Relaxed structures: CS2

Biaxial strain was applied to CS2 in the (001) plane. Positive strain is tensile. The atoms and the rest of the lattice relaxed, so that the only stress is the imposed one.

CS2 (Cmce), relaxed in r2SCAN+rVV10 (VASP):
{"group": "Cmce", "cell": {"a": 6.237, "b": 5.47, "c": 8.816}, "sites": [["C", "4a", 0, 0, 0], ["S", "8f", 0, 0.2049, 0.1212]]}

CS2 (Cmce), -0.8% biaxial strain in the (001) plane, relaxed in HSE06+D3 (VASP) (doubtful: two programs disagree under rVV10):
{"group": "Cmce", "cell": {"a": 6.581, "b": 5.528, "c": 9.704}, "sites": [["C", "4a", 0, 0, 0], ["S", "8f", 0, 0.1858, 0.8814]]}

CS2 (Cmce), -0.8% biaxial strain in the (001) plane, relaxed in rVV10 (VASP) (doubtful: two programs disagree under rVV10):
{"group": "Cmce", "cell": {"a": 6.06, "b": 5.31, "c": 9.143}, "sites": [["C", "4a", 0, 0, 0], ["S", "8f", 0, 0.2007, 0.1249]]}

CS2 (Cmce), -0.8% biaxial strain in the (001) plane, relaxed in r2SCAN+D3(BJ) (VASP) (doubtful: two programs disagree under rVV10):
{"group": "Cmce", "cell": {"a": 6.129, "b": 5.344, "c": 9.339}, "sites": [["C", "4a", 0, 0, 0], ["S", "8f", 0, 0.1957, 0.8778]]}

CS2 (Cmce), -1.6% biaxial strain in the (001) plane, relaxed in HSE06+D3 (VASP) (doubtful: two programs disagree under rVV10):
{"group": "Cmce", "cell": {"a": 6.528, "b": 5.483, "c": 9.856}, "sites": [["C", "4a", 0, 0, 0], ["S", "8f", 0, 0.1825, 0.1191]]}

CS2 (Cmce), -1.6% biaxial strain in the (001) plane, relaxed in rVV10 (VASP) (doubtful: two programs disagree under rVV10):
{"group": "Cmce", "cell": {"a": 6.011, "b": 5.267, "c": 9.276}, "sites": [["C", "4a", 0, 0, 0], ["S", "8f", 0, 0.1979, 0.8745]]}

CS2 (Cmce), -1.6% biaxial strain in the (001) plane, relaxed in r2SCAN+D3(BJ) (VASP) (doubtful: two programs disagree under rVV10):
{"group": "Cmce", "cell": {"a": 6.079, "b": 5.301, "c": 9.468}, "sites": [["C", "4a", 0, 0, 0], ["S", "8f", 0, 0.1933, 0.8774]]}

CS2 (Cmce), -2.4% biaxial strain in the (001) plane, relaxed in HSE06+D3 (VASP) (doubtful: two programs disagree under rVV10):
{"group": "Cmce", "cell": {"a": 6.475, "b": 5.439, "c": 9.939}, "sites": [["C", "4a", 0, 0, 0], ["S", "8f", 0, 0.1813, 0.8807]]}

CS2 (Cmce), -2.4% biaxial strain in the (001) plane, relaxed in rVV10 (VASP) (doubtful: two programs disagree under rVV10):
{"group": "Cmce", "cell": {"a": 5.962, "b": 5.224, "c": 9.398}, "sites": [["C", "4a", 0, 0, 0], ["S", "8f", 0, 0.1955, 0.1258]]}

CS2 (Cmce), -2.4% biaxial strain in the (001) plane, relaxed in r2SCAN+D3(BJ) (VASP) (doubtful: two programs disagree under rVV10):
{"group": "Cmce", "cell": {"a": 6.03, "b": 5.258, "c": 9.589}, "sites": [["C", "4a", 0, 0, 0], ["S", "8f", 0, 0.1911, 0.1228]]}

CS2 (Cmce), -2.4% biaxial strain in the (001) plane, relaxed in LDA (GPAW) (doubtful: it relaxed to a cell whose proportions differ from the given one's by over 8%):
{"group": "Cmce", "cell": {"a": 5.526, "b": 5.048, "c": 9.203}, "sites": [["C", "4a", 0, 0, 0], ["S", "8f", 0, 0.1934, 0.1313]]}

CS2 (Cmce), -2.4% biaxial strain in the (001) plane, relaxed in r2SCAN+rVV10 (VASP):
{"group": "Cmce", "cell": {"a": 5.984, "b": 5.244, "c": 9.512}, "sites": [["C", "4a", 0, 0, 0], ["S", "8f", 0, 0.1933, 0.1232]]}

CS2 (Cmce), -2.4% biaxial strain in the (001) plane, other dimensions held, relaxed in HSE06+D3 (VASP) (doubtful: two programs disagree under rVV10):
{"group": "Cmce", "cell": {"a": 6.475, "b": 5.439, "c": 9.582}, "sites": [["C", "4a", 0, 0, 0], ["S", "8f", 0, 0.1897, 0.8803]]}

CS2 (Cmce), -2.4% biaxial strain in the (001) plane, other dimensions held, relaxed in rVV10 (VASP) (doubtful: two programs disagree under rVV10):
{"group": "Cmce", "cell": {"a": 5.962, "b": 5.224, "c": 9.025}, "sites": [["C", "4a", 0, 0, 0], ["S", "8f", 0, 0.2048, 0.1261]]}

CS2 (Cmce), -2.4% biaxial strain in the (001) plane, other dimensions held, relaxed in r2SCAN+D3(BJ) (VASP) (doubtful: two programs disagree under rVV10):
{"group": "Cmce", "cell": {"a": 6.03, "b": 5.258, "c": 9.211}, "sites": [["C", "4a", 0, 0, 0], ["S", "8f", 0, 0.1998, 0.1234]]}

CS2 (Cmce), -2.4% biaxial strain in the (001) plane, other dimensions held, relaxed in LDA (Quantum ESPRESSO) (doubtful: it relaxed to a cell whose proportions differ from the given one's by over 8%):
{"group": "Cmce", "cell": {"a": 5.536, "b": 5.048, "c": 8.879}, "sites": [["C", "4a", 0, 0, 0], ["S", "8f", 0, 0.2024, 0.8684]]}
